Relaxed structures: GaInNAs

Biaxial strain was applied to GaInNAs in the (001) plane. Positive strain is tensile. Indices refer to the conventional cell of the ordered crystal (Pmn21). The atoms and the rest of the lattice relaxed, so that the only stress is the imposed one.

GaInNAs (Pmn21), relaxed in optB88-vdW (VASP):
{"group": "Pmn2_1", "cell": {"a": 3.814, "b": 7.569, "c": 5.368}, "sites": [["As", "2a", 0, 0.8732, 0.7294], ["Ga", "2a", 0, 0.1613, 0.9517], ["In", "2a", 0, 0.6045, 0.0474], ["N", "2a", 0, 0.3863, 0.7714]]}

GaInNAs (Pmn21), relaxed in r2SCAN+SOC (our DFT code):
{"group": "Pmn2_1", "cell": {"a": 3.778, "b": 7.472, "c": 5.31}, "sites": [["As", "2a", 0, 0.8723, 0.7284], ["Ga", "2a", 0, 0.1598, 0.9519], ["In", "2a", 0, 0.6043, 0.0483], ["N", "2a", 0, 0.3856, 0.7714]]}

GaInNAs (Pmn21), relaxed in MS1 (VASP):
{"group": "Pmn2_1", "cell": {"a": 3.796, "b": 7.496, "c": 5.338}, "sites": [["As", "2a", 0, 0.8725, 0.7272], ["Ga", "2a", 0, 0.1592, 0.9503], ["In", "2a", 0, 0.6055, 0.0491], ["N", "2a", 0, 0.3851, 0.7734]]}

GaInNAs (Pmn21), -1% biaxial strain in the (001) plane, relaxed in r2SCAN (our DFT code):
{"group": "Pmn2_1", "cell": {"a": 3.741, "b": 7.398, "c": 5.369}, "sites": [["As", "2a", 0, 0.8717, 0.7282], ["Ga", "2a", 0, 0.159, 0.9517], ["In", "2a", 0, 0.6043, 0.0485], ["N", "2a", 0, 0.3858, 0.7716]]}

GaInNAs (Pmn21), -1% biaxial strain in the (001) plane, relaxed in PBEsol (our DFT code):
{"group": "Pmn2_1", "cell": {"a": 3.726, "b": 7.397, "c": 5.357}, "sites": [["As", "2a", 0, 0.8725, 0.7297], ["Ga", "2a", 0, 0.1605, 0.951], ["In", "2a", 0, 0.6044, 0.0483], ["N", "2a", 0, 0.3872, 0.771]]}

GaInNAs (Pmn21), -1% biaxial strain in the (001) plane, relaxed in optB88-vdW (VASP):
{"group": "Pmn2_1", "cell": {"a": 3.775, "b": 7.494, "c": 5.428}, "sites": [["As", "2a", 0, 0.8724, 0.7293], ["Ga", "2a", 0, 0.1604, 0.9513], ["In", "2a", 0, 0.6045, 0.0477], ["N", "2a", 0, 0.3866, 0.7717]]}

GaInNAs (Pmn21), -1% biaxial strain in the (001) plane, relaxed in r2SCAN+SOC (our DFT code):
{"group": "Pmn2_1", "cell": {"a": 3.74, "b": 7.397, "c": 5.369}, "sites": [["As", "2a", 0, 0.8717, 0.7283], ["Ga", "2a", 0, 0.159, 0.9517], ["In", "2a", 0, 0.6043, 0.0484], ["N", "2a", 0, 0.3858, 0.7716]]}

GaInNAs (Pmn21), -1% biaxial strain in the (001) plane, relaxed in MS1 (VASP):
{"group": "Pmn2_1", "cell": {"a": 3.759, "b": 7.422, "c": 5.392}, "sites": [["As", "2a", 0, 0.8718, 0.7271], ["Ga", "2a", 0, 0.1586, 0.9494], ["In", "2a", 0, 0.6057, 0.0496], ["N", "2a", 0, 0.3857, 0.7739]]}

GaInNAs (Pmn21), -1% biaxial strain in the (001) plane, relaxed in HSE06 (our DFT code):
{"group": "Pmn2_1", "cell": {"a": 3.734, "b": 7.405, "c": 5.365}, "sites": [["As", "2a", 0, 0.8716, 0.7296], ["Ga", "2a", 0, 0.1603, 0.9511], ["In", "2a", 0, 0.6039, 0.0483], ["N", "2a", 0, 0.3869, 0.771]]}

GaInNAs (Pmn21), -2% biaxial strain in the (001) plane, relaxed in r2SCAN (our DFT code):
{"group": "Pmn2_1", "cell": {"a": 3.703, "b": 7.323, "c": 5.427}, "sites": [["As", "2a", 0, 0.871, 0.7281], ["Ga", "2a", 0, 0.1582, 0.9515], ["In", "2a", 0, 0.6043, 0.0486], ["N", "2a", 0, 0.386, 0.7718]]}

GaInNAs (Pmn21), -2% biaxial strain in the (001) plane, relaxed in PBEsol (our DFT code):
{"group": "Pmn2_1", "cell": {"a": 3.689, "b": 7.322, "c": 5.418}, "sites": [["As", "2a", 0, 0.8716, 0.7296], ["Ga", "2a", 0, 0.1596, 0.9506], ["In", "2a", 0, 0.6043, 0.0485], ["N", "2a", 0, 0.3874, 0.7713]]}

GaInNAs (Pmn21), -2% biaxial strain in the (001) plane, relaxed in optB88-vdW (VASP):
{"group": "Pmn2_1", "cell": {"a": 3.737, "b": 7.418, "c": 5.488}, "sites": [["As", "2a", 0, 0.8717, 0.7292], ["Ga", "2a", 0, 0.1596, 0.9509], ["In", "2a", 0, 0.6046, 0.048], ["N", "2a", 0, 0.3869, 0.7719]]}

GaInNAs (Pmn21), -2% biaxial strain in the (001) plane, relaxed in r2SCAN+SOC (our DFT code):
{"group": "Pmn2_1", "cell": {"a": 3.702, "b": 7.322, "c": 5.427}, "sites": [["As", "2a", 0, 0.8709, 0.7282], ["Ga", "2a", 0, 0.1582, 0.9515], ["In", "2a", 0, 0.6043, 0.0486], ["N", "2a", 0, 0.386, 0.7718]]}

GaInNAs (Pmn21), -2% biaxial strain in the (001) plane, relaxed in MS1 (VASP):
{"group": "Pmn2_1", "cell": {"a": 3.721, "b": 7.347, "c": 5.441}, "sites": [["As", "2a", 0, 0.8711, 0.727], ["Ga", "2a", 0, 0.1579, 0.9491], ["In", "2a", 0, 0.6057, 0.0498], ["N", "2a", 0, 0.386, 0.774]]}

GaInNAs (Pmn21), -2% biaxial strain in the (001) plane, relaxed in HSE06 (our DFT code):
{"group": "Pmn2_1", "cell": {"a": 3.696, "b": 7.33, "c": 5.422}, "sites": [["As", "2a", 0, 0.8708, 0.7295], ["Ga", "2a", 0, 0.1594, 0.9508], ["In", "2a", 0, 0.6039, 0.0485], ["N", "2a", 0, 0.387, 0.7712]]}

GaInNAs (Pmn21), -3% biaxial strain in the (001) plane, relaxed in r2SCAN (our DFT code):
{"group": "Pmn2_1", "cell": {"a": 3.665, "b": 7.248, "c": 5.485}, "sites": [["As", "2a", 0, 0.8702, 0.7279], ["Ga", "2a", 0, 0.1573, 0.9512], ["In", "2a", 0, 0.6043, 0.0488], ["N", "2a", 0, 0.3862, 0.7721]]}

GaInNAs (Pmn21), -3% biaxial strain in the (001) plane, relaxed in PBEsol (our DFT code):
{"group": "Pmn2_1", "cell": {"a": 3.651, "b": 7.248, "c": 5.479}, "sites": [["As", "2a", 0, 0.8706, 0.7294], ["Ga", "2a", 0, 0.1586, 0.9501], ["In", "2a", 0, 0.6042, 0.0489], ["N", "2a", 0, 0.3876, 0.7716]]}

GaInNAs (Pmn21), -3% biaxial strain in the (001) plane, relaxed in optB88-vdW (VASP):
{"group": "Pmn2_1", "cell": {"a": 3.699, "b": 7.342, "c": 5.547}, "sites": [["As", "2a", 0, 0.8708, 0.729], ["Ga", "2a", 0, 0.1587, 0.9505], ["In", "2a", 0, 0.6045, 0.0484], ["N", "2a", 0, 0.3872, 0.7722]]}

GaInNAs (Pmn21), -3% biaxial strain in the (001) plane, relaxed in r2SCAN+SOC (our DFT code):
{"group": "Pmn2_1", "cell": {"a": 3.664, "b": 7.248, "c": 5.484}, "sites": [["As", "2a", 0, 0.8701, 0.728], ["Ga", "2a", 0, 0.1574, 0.9512], ["In", "2a", 0, 0.6043, 0.0487], ["N", "2a", 0, 0.3862, 0.772]]}

GaInNAs (Pmn21), -3% biaxial strain in the (001) plane, relaxed in MS1 (VASP):
{"group": "Pmn2_1", "cell": {"a": 3.683, "b": 7.272, "c": 5.507}, "sites": [["As", "2a", 0, 0.8695, 0.7268], ["Ga", "2a", 0, 0.1555, 0.9498], ["In", "2a", 0, 0.6044, 0.0497], ["N", "2a", 0, 0.3848, 0.7736]]}

GaInNAs (Pmn21), -3% biaxial strain in the (001) plane, relaxed in HSE06 (our DFT code):
{"group": "Pmn2_1", "cell": {"a": 3.658, "b": 7.256, "c": 5.479}, "sites": [["As", "2a", 0, 0.87, 0.7293], ["Ga", "2a", 0, 0.1585, 0.9505], ["In", "2a", 0, 0.6038, 0.0487], ["N", "2a", 0, 0.3872, 0.7715]]}

GaInNAs (Pmn21), -3% biaxial strain in the (001) plane, other dimensions held, relaxed in r2SCAN (our DFT code):
{"group": "Pmn2_1", "cell": {"a": 3.665, "b": 7.248, "c": 5.31}, "sites": [["As", "2a", 0, 0.8712, 0.7287], ["Ga", "2a", 0, 0.1581, 0.9509], ["In", "2a", 0, 0.6047, 0.0495], ["N", "2a", 0, 0.3868, 0.7709]]}

GaInNAs (Pmn21), -3% biaxial strain in the (001) plane, other dimensions held, relaxed in PBEsol (our DFT code):
{"group": "Pmn2_1", "cell": {"a": 3.651, "b": 7.248, "c": 5.295}, "sites": [["As", "2a", 0, 0.8721, 0.7302], ["Ga", "2a", 0, 0.1597, 0.9502], ["In", "2a", 0, 0.6051, 0.0492], ["N", "2a", 0, 0.3884, 0.7703]]}

GaInNAs (Pmn21), -3% biaxial strain in the (001) plane, other dimensions held, relaxed in optB88-vdW (VASP):
{"group": "Pmn2_1", "cell": {"a": 3.699, "b": 7.342, "c": 5.368}, "sites": [["As", "2a", 0, 0.872, 0.7298], ["Ga", "2a", 0, 0.1595, 0.9506], ["In", "2a", 0, 0.6051, 0.0487], ["N", "2a", 0, 0.3877, 0.7709]]}

GaInNAs (Pmn21), -3% biaxial strain in the (001) plane, other dimensions held, relaxed in r2SCAN+SOC (our DFT code):
{"group": "Pmn2_1", "cell": {"a": 3.664, "b": 7.248, "c": 5.309}, "sites": [["As", "2a", 0, 0.8711, 0.7288], ["Ga", "2a", 0, 0.158, 0.9509], ["In", "2a", 0, 0.6047, 0.0494], ["N", "2a", 0, 0.3868, 0.7708]]}

GaInNAs (Pmn21), -3% biaxial strain in the (001) plane, other dimensions held, relaxed in MS1 (VASP):
{"group": "Pmn2_1", "cell": {"a": 3.683, "b": 7.272, "c": 5.34}, "sites": [["As", "2a", 0, 0.8708, 0.7273], ["Ga", "2a", 0, 0.156, 0.9501], ["In", "2a", 0, 0.6055, 0.0497], ["N", "2a", 0, 0.3853, 0.7729]]}

GaInNAs (Pmn21), -3% biaxial strain in the (001) plane, other dimensions held, relaxed in HSE06 (our DFT code):
{"group": "Pmn2_1", "cell": {"a": 3.658, "b": 7.256, "c": 5.307}, "sites": [["As", "2a", 0, 0.8711, 0.7302], ["Ga", "2a", 0, 0.1593, 0.9501], ["In", "2a", 0, 0.6043, 0.0494], ["N", "2a", 0, 0.3879, 0.7703]]}
